Relaxed structures: MgCu2SiSe4

The amount of W in MgCu2SiSe4 was varied, by putting it in place of one Si atom in cells of 64 and 32 atoms. In each cell the atoms and the lattice relaxed.

W substituting for Si in MgCu2SiSe4 (Pmn21), 12.5% W, spin-polarized, relaxed in HSE06:
64
Lattice="8.0036 6.8478 -6.5524 8.0036 -6.8478 6.5524 -8.0036 -6.848 -6.5526" pbc="T T T"
Mg 0 -2.391 -9.76
Si 4.01 -2.227 -9.767
Cu 2.055 1.197 -9.793
Se 4.016 2.462 -9.072
Se 2.16 -1.131 -8.976
Cu 1.981 -1.253 -6.552
Si 0 -4.637 -6.487
W 8.004 -4.639 -6.467
Mg -3.954 -4.464 -6.473
Mg 3.954 -4.464 -6.473
Cu 6.012 -1.161 -6.546
Si 8.004 2.238 -6.492
Mg 3.997 2.376 -6.478
Se 0 -2.46 -5.794
Se 8.004 -2.327 -5.761
Se 1.844 1.087 -5.753
Se 8.004 4.421 -5.812
Se -6.033 -5.796 -5.664
Se 6.033 -5.796 -5.664
Se -1.833 -5.749 -5.693
Se 1.833 -5.749 -5.693
Se 6.158 1.143 -5.689
Se 4.011 -2.089 -5.507
Cu -2.021 -5.632 -3.264
Cu 2.021 -5.632 -3.264
Cu 2.029 1.209 -3.336
Cu 5.973 1.232 -3.259
Cu 10.035 1.232 -3.259
Mg 0 -9.221 -3.236
Si 3.993 -9.075 -3.215
Cu 5.948 -5.651 -3.241
Mg 0 -2.38 -3.192
Mg 8.004 -2.34 -3.168
Si 3.995 -2.209 -3.216
Si 12.012 -2.209 -3.216
Se 3.988 -4.386 -2.52
Se 3.984 2.443 -2.523
Se 12.024 2.443 -2.523
Se -2.153 -7.955 -2.425
Se 2.153 -7.955 -2.425
Se 5.844 -7.979 -2.424
Se 2.152 -1.098 -2.428
Se 5.83 -1.091 -2.421
Se 10.177 -1.091 -2.421
Se 8.004 -4.751 -2.268
Se 0 -4.752 -2.228
Se 8.004 2.089 -2.226
Cu 6.023 -8.101 0
Cu 1.992 -8.009 0.006
Si 8.004 -4.641 0.025
Cu 2.016 -1.245 0.005
Cu 6.027 -1.213 0.001
Cu 9.981 -1.213 0.001
Cu 13.991 -1.245 0.005
Mg 4.007 -4.472 0.074
Se 8.004 -2.46 0.718
Se 6.159 -5.761 0.8
Se 1.845 -5.705 0.864
Se 3.993 -8.937 1.045
Se 4.028 -2.115 1.049
Se 11.979 -2.115 1.049
Cu 5.974 -5.639 3.216
Se 5.851 -7.946 4.124
Se 8.004 -4.759 4.215

W substituting for Si in MgCu2SiSe4 (Pmn21), 12.5% W, spin-polarized, relaxed in PBEsol:
64
Lattice="7.9466 6.7361 -6.4873 7.9466 -6.7361 6.4873 -7.9466 -6.7326 -6.4836" pbc="T T T"
Mg 0 -2.343 -9.667
Si 3.984 -2.185 -9.666
Cu 2.044 1.177 -9.696
Se 3.991 2.366 -9.004
Se 2.134 -1.079 -8.854
Cu 1.971 -1.24 -6.487
Cu 5.967 -1.131 -6.482
Si 0 -4.563 -6.416
W 7.947 -4.547 -6.394
Mg -3.942 -4.4 -6.407
Mg 3.942 -4.4 -6.407
Si 7.947 2.205 -6.427
Mg 3.966 2.33 -6.416
Se 0 -2.362 -5.752
Se 7.947 4.413 -5.781
Se 7.947 -2.23 -5.743
Se 1.841 1.029 -5.667
Se -6.01 -5.724 -5.574
Se -1.835 -5.686 -5.606
Se 1.835 -5.686 -5.606
Se 6.01 -5.724 -5.574
Se 6.104 1.099 -5.596
Se 3.986 -2.01 -5.485
Cu 2.006 1.193 -3.308
Mg 0 -9.079 -3.186
Si 3.963 -8.921 -3.179
Cu 5.903 -5.559 -3.208
Cu -2.001 -5.539 -3.236
Cu 2.001 -5.539 -3.236
Mg 0 -2.326 -3.155
Mg 7.947 -2.307 -3.157
Si 3.968 -2.165 -3.179
Si 11.925 -2.165 -3.179
Cu 5.931 1.213 -3.222
Cu 9.962 1.213 -3.222
Se 3.956 -4.37 -2.517
Se 3.95 2.346 -2.521
Se 11.943 2.346 -2.521
Se -2.125 -7.787 -2.369
Se 2.125 -7.787 -2.369
Se 5.812 -7.815 -2.367
Se 2.13 -1.038 -2.369
Se 5.807 -1.041 -2.368
Se 10.086 -1.041 -2.368
Se 7.947 -4.724 -2.28
Se 0 -4.716 -2.24
Se 7.947 2.012 -2.236
Cu 5.975 -7.977 0
Cu 1.98 -7.867 0.006
Si 7.947 -4.569 0.026
Cu 2.006 -1.215 0.01
Cu 5.99 -1.194 -0.001
Cu 9.904 -1.194 -0.001
Cu 13.887 -1.215 0.01
Mg 3.981 -4.406 0.071
Se 7.947 -2.367 0.7
Se 6.106 -5.707 0.82
Se 1.843 -5.637 0.891
Se 3.96 -8.746 1.002
Se 4.003 -2.034 1.003
Se 11.891 -2.034 1.003
Cu 5.941 -5.544 3.179
Se 5.817 -7.774 4.119
Se 7.947 -4.743 4.168

W substituting for Si in MgCu2SiSe4 (Pmn21), 12.5% W, spin-polarized, relaxed in r2SCAN:
64
Lattice="7.9721 6.7956 -6.5284 7.9721 -6.7956 6.5284 -7.9721 -6.7935 -6.5262" pbc="T T T"
Cu 2.048 1.183 -9.761
Mg 0 -2.359 -9.729
Si 3.995 -2.209 -9.73
Se 4.002 2.413 -9.047
Se 2.145 -1.106 -8.923
Si 0 -4.6 -6.462
Mg -3.949 -4.442 -6.451
Mg 3.949 -4.442 -6.451
Cu 1.976 -1.238 -6.528
Cu 5.988 -1.147 -6.521
Si 7.972 2.223 -6.469
Mg 3.98 2.345 -6.46
W 7.972 -4.595 -6.446
Se 0 -2.409 -5.779
Se 7.972 -2.273 -5.754
Se 7.972 4.42 -5.802
Se -1.835 -5.717 -5.653
Se 1.835 -5.717 -5.653
Se 1.843 1.062 -5.712
Se -6.013 -5.764 -5.622
Se 6.013 -5.764 -5.622
Se 6.127 1.121 -5.648
Se 3.995 -2.059 -5.504
Cu -2.008 -5.594 -3.254
Cu 2.008 -5.594 -3.254
Cu 2.014 1.196 -3.323
Mg 0 -9.138 -3.223
Si 3.977 -9.004 -3.201
Cu 5.924 -5.613 -3.233
Mg 0 -2.347 -3.182
Mg 7.972 -2.317 -3.171
Si 3.98 -2.19 -3.203
Si 11.964 -2.19 -3.203
Cu 5.953 1.215 -3.247
Cu 9.992 1.215 -3.247
Se 3.97 -4.383 -2.519
Se 3.968 2.393 -2.524
Se 11.976 2.393 -2.524
Se -2.138 -7.876 -2.395
Se 2.138 -7.876 -2.395
Se 5.827 -7.902 -2.394
Se 2.139 -1.072 -2.398
Se 5.818 -1.069 -2.393
Se 10.127 -1.069 -2.393
Se 7.972 -4.732 -2.278
Se 0 -4.728 -2.237
Se 7.972 2.061 -2.236
Cu 5.996 -8.034 0
Cu 1.984 -7.943 0.008
Si 7.972 -4.605 0.025
Cu 2.013 -1.221 0.01
Cu 6.002 -1.197 0.001
Cu 9.942 -1.197 0.001
Cu 13.931 -1.221 0.01
Mg 3.992 -4.451 0.069
Se 7.972 -2.409 0.708
Se 6.129 -5.734 0.816
Se 1.845 -5.674 0.88
Se 3.977 -8.855 1.024
Se 4.014 -2.087 1.027
Se 11.93 -2.087 1.027
Cu 5.958 -5.6 3.205
Se 5.834 -7.868 4.131
Se 7.972 -4.736 4.181

W substituting for Si in MgCu2SiSe4 (Pmn21), 25% W, spin-polarized, relaxed in HSE06:
32
Lattice="0 6.8607 -6.5693 0 -6.8609 -6.5695 -8.022 0.0001 6.5694" pbc="T T T"
Mg 0 -2.395 -9.83
Cu -2.058 1.2 -9.808
Se -2.152 -1.133 -9.002
Se 0 2.111 -8.837
Cu -5.991 -1.247 -6.557
Cu -1.989 -1.193 -6.572
W 0 -4.652 -6.478
Si 0 2.236 -6.544
Mg -3.987 2.384 -6.495
Se 0 4.423 -5.864
Se 0 -2.343 -5.762
Se -1.842 1.127 -5.752
Se -1.965 -5.813 -5.667
Se -6.057 1.048 -5.667
Se -3.98 -2.117 -5.512
Cu -2.039 1.221 -3.331
Mg 0 -2.335 -3.164
Si -4.01 -2.224 -3.22
Cu -5.964 1.2 -3.238
Si -4.012 4.637 -3.219
Se -4.026 -4.403 -2.524
Se -3.996 2.458 -2.524
Se -5.87 -1.133 -2.432
Se -2.185 -1.089 -2.42
Se -5.837 5.772 -2.42
Se 0 2.085 -2.334
Cu -6.033 -1.193 -0.002
Cu -2.031 -1.247 0.012
Mg -4.035 2.384 0.075
Se -6.18 1.127 0.818
Se -4.042 -2.117 1.057
Cu -5.983 1.221 3.238

W substituting for Si in MgCu2SiSe4 (Pmn21), 25% W, spin-polarized, relaxed in PBEsol:
32
Lattice="0 6.748 -6.5029 0 -6.7415 -6.4962 -7.9587 -0.0032 6.4995" pbc="T T T"
Mg 0 -2.366 -9.721
Cu -2.042 1.179 -9.708
Se -2.12 -1.079 -8.876
Se 0 2.034 -8.785
Cu -5.941 -1.222 -6.486
Cu -1.972 -1.165 -6.504
Si 0 2.201 -6.48
W 0 -4.556 -6.396
Mg -3.979 2.332 -6.43
Se 0 4.409 -5.825
Se 0 -2.243 -5.728
Se -1.842 1.085 -5.664
Se -1.929 -5.745 -5.574
Se -6.03 0.999 -5.577
Se -3.945 -2.036 -5.489
Cu -2.011 1.206 -3.3
Si -3.977 -2.18 -3.182
Cu -5.917 1.175 -3.209
Si -3.982 4.565 -3.186
Mg 0 -2.284 -3.137
Se -3.996 -4.386 -2.521
Se -3.963 2.359 -2.525
Se -5.839 -1.083 -2.376
Se -2.157 -1.028 -2.362
Se -5.802 5.717 -2.366
Se 0 1.991 -2.31
Cu -5.986 -1.168 -0.004
Cu -2.017 -1.225 0.014
Mg -3.979 2.329 0.07
Se -6.116 1.081 0.836
Se -4.013 -2.039 1.01
Cu -5.947 1.203 3.199

W substituting for Si in MgCu2SiSe4 (Pmn21), 25% W, spin-polarized, relaxed in r2SCAN:
32
Lattice="0 6.8086 -6.5446 0 -6.804 -6.5398 -7.9894 -0.0023 6.5422" pbc="T T T"
Mg 0 -2.362 -9.792
Cu -2.049 1.186 -9.774
Se -2.137 -1.105 -8.943
Se 0 2.081 -8.822
W 0 -4.606 -6.453
Cu -5.962 -1.224 -6.526
Cu -1.979 -1.177 -6.542
Si 0 2.221 -6.52
Mg -3.982 2.351 -6.473
Se 0 4.422 -5.852
Se 0 -2.287 -5.75
Se -1.843 1.109 -5.711
Se -1.954 -5.782 -5.622
Se -6.035 1.024 -5.625
Se -3.962 -2.087 -5.508
Cu -2.022 1.206 -3.318
Mg 0 -2.305 -3.161
Si -3.993 -2.205 -3.205
Cu -5.94 1.184 -3.232
Si -3.996 4.602 -3.208
Se -4.011 -4.399 -2.523
Se -3.979 2.407 -2.525
Se -5.853 -1.107 -2.401
Se -2.169 -1.064 -2.39
Se -5.821 5.743 -2.393
Se 0 2.057 -2.342
Cu -6.011 -1.179 0
Cu -2.027 -1.227 0.016
Mg -4.007 2.349 0.069
Se -6.146 1.106 0.832
Se -4.027 -2.089 1.035
Cu -5.968 1.204 3.224
